Relaxed structures: RbSmO2

A uniaxial stress strained RbSmO2 along [0001]. Positive strain is tensile. The atoms and the rest of the lattice relaxed, so that the only stress is the imposed one.

RbSmO2 (R-3m), spin-polarized, relaxed in PBEsol (VASP):
{"group": "R-3m", "cell": {"a": 3.557, "c": 19.277}, "sites": [["O", "6c", 0, 0, 0.226], ["Rb", "3a", 0, 0, 0], ["Sm", "3b", 0, 0, 0.5]]}

RbSmO2 (R-3m), -1.5% uniaxial strain along [0001], spin-polarized, relaxed in PBEsol (VASP):
{"group": "R-3m", "cell": {"a": 3.567, "c": 18.988}, "sites": [["O", "6c", 0, 0, 0.2262], ["Rb", "3a", 0, 0, 0], ["Sm", "3b", 0, 0, 0.5]]}

RbSmO2 (R-3m), -0.75% uniaxial strain along [0001], spin-polarized, relaxed in PBEsol (VASP):
{"group": "R-3m", "cell": {"a": 3.562, "c": 19.133}, "sites": [["O", "6c", 0, 0, 0.2261], ["Rb", "3a", 0, 0, 0], ["Sm", "3b", 0, 0, 0.5]]}

RbSmO2 (R-3m), +0.75% uniaxial strain along [0001], spin-polarized, relaxed in PBEsol (VASP):
{"group": "R-3m", "cell": {"a": 3.553, "c": 19.422}, "sites": [["O", "6c", 0, 0, 0.2259], ["Rb", "3a", 0, 0, 0], ["Sm", "3b", 0, 0, 0.5]]}

RbSmO2 (R-3m), +1.5% uniaxial strain along [0001], spin-polarized, relaxed in PBEsol (VASP):
{"group": "R-3m", "cell": {"a": 3.548, "c": 19.567}, "sites": [["O", "6c", 0, 0, 0.2258], ["Rb", "3a", 0, 0, 0], ["Sm", "3b", 0, 0, 0.5]]}

RbSmO2 (R-3m), +1.5% uniaxial strain along [0001], other dimensions held, spin-polarized, relaxed in PBEsol (VASP):
{"group": "R-3m", "cell": {"a": 3.557, "c": 19.567}, "sites": [["O", "6c", 0, 0, 0.2256], ["Rb", "3a", 0, 0, 0], ["Sm", "3b", 0, 0, 0.5]]}
